Computed properties of CaOsN3 (Cmcm)

This crystal was built from CaFeN3 (Cmcm) by replacing Fe by Os.

Structure relaxed by r2SCAN in the program VASP. Also run on that structure: the hybrid HSE06 (VASP). Relaxed separately: PBEsol (GPAW) and the machine-learned potential PET-OMat-S.

Computing times, on virtual CPUs of a shared Intel Xeon server
Method | k-points | One run
r2SCAN (VASP) | 9×9×6 | not given
r2SCAN (GPAW) | 9×9×6 | 19 min on 8 CPUs
PBEsol (GPAW) | 9×9×6 | 3.7 min on 8 CPUs
OFR2 (VASP) | 9×9×6 | not given
LAK (VASP) | 9×9×6 | not given
HSE06 (VASP) | 8×8×6 | not given
PET-OMat-S | n/a | under 1 s on 1 CPU
One run is the wall time to compute the 10-atom cell from scratch, at fixed geometry with those k-points, plus any analysis of its bands, orbitals and charges, which differs between methods. HSE06 (VASP) takes its exact exchange from every second k-point along each axis.

A machine-learned potential finds that this structure, once disturbed, distorts and gains at least 59 meV per atom. HSE06 tends to make a metal's bands too wide and its moments too large, so a GGA is often nearer to measurement. The density of states is a broadened average over interpolated bands, and can be 20% or more from the value at the Fermi level itself.

data_CaOsN3
_symmetry_space_group_name_H-M 'Cmcm'
_symmetry_Int_Tables_number 63
_cell_length_a 3.929
_cell_length_b 12.142
_cell_length_c 5.764
_cell_angle_alpha 90
_cell_angle_beta 90
_cell_angle_gamma 90
loop_
_atom_site_label
_atom_site_fract_x
_atom_site_fract_y
_atom_site_fract_z
N1 0 0 0
N2 0.1599 0.2832 0.25
Ca1 0 0.6184 0.25
Os1 0 0.0979 0.75

At 0 K, PET-OMat-S finds it unstable, with imaginary vibration at the zone centre (down to 173i cm⁻¹).

Method | Formation energy (eV/atom) | Volume per atom (Å³) | Density of states at E_F (states/eV per atom)
r2SCAN | −0.167 | 13.75 | 0.42
HSE06 | n/a | n/a | 0.30
PBEsol | −0.183 | 13.38 | 0.41
PET-OMat-S | −0.129 | 13.97 | n/a

It has no band gap in r2SCAN, and the states at the Fermi level are mainly Os d and N p. It has none in HSE06 either.